MnAg (R-3m)

MnAg was derived from MnCu (R-3m; itself made from Cu by substitution) by replacing Cu by Ag.

Structure relaxed by PBEsol in the program GPAW. Also run on that structure: r2SCAN (VASP) and LDA (VASP). Relaxed separately: the machine-learned potential PET-OMat-S.

Computing times, on virtual CPUs of a shared server
Method | k-points | One run
PBEsol (GPAW) | 18×18×18 | 4.6 min on 8 CPUs
LDA (VASP) | 18×18×18 | not given
r2SCAN (VASP) | 18×18×18 | not given
PET-OMat-S | n/a | under 1 s on 1 CPU
One run is the wall time to compute the 2-atom cell from scratch, at fixed geometry with those k-points, plus any analysis of its bands, orbitals and charges, which differs between methods.

The density of states is a broadened average over interpolated bands, and can be 20% or more from the value at the Fermi level itself. The formation energy's elemental references include antiferromagnetic fcc Mn. The Fermi velocity is from interpolated bands, which at times puts it 10 to 20% too low. Bulk MnAg was computed with parallel spins. At its relaxed geometry under PBEsol, one antiparallel start ends about 115 meV per magnetic atom lower, so the moment, gap and stability given are not the ground state's.

Trigonal, R-3m (No. 166, hexagonal axes), with a = 2.808 Å, c = 13.575 Å
Mn 3a (0, 0, 0)
Ag 3b (0, 0, 1/2)

Property | Method and value
Formation energy (eV/atom) | PBEsol gives 0.460, PET-OMat-S gives 0.327
Spin moment per atom (μB) | PBEsol gives 1.87, r2SCAN gives 2.03, LDA gives 1.82
Volume per atom (Å³) | PBEsol gives 15.45, PET-OMat-S gives 16.61
Bulk modulus (GPa) | PET-OMat-S gives 82
Density of states at E_F (states/eV per atom) | PBEsol gives 0.81, r2SCAN gives 0.33, LDA gives 0.99
Mean Fermi velocity (10⁵ m/s) | PBEsol gives 3.9, r2SCAN gives 7.5, LDA gives 3.4

It has no band gap in PBEsol, and the states at the Fermi level are mainly Mn d.

At 0 K, PET-OMat-S finds no imaginary vibration in a supercell of 64 atoms. In PBEsol it is unstable against its elements.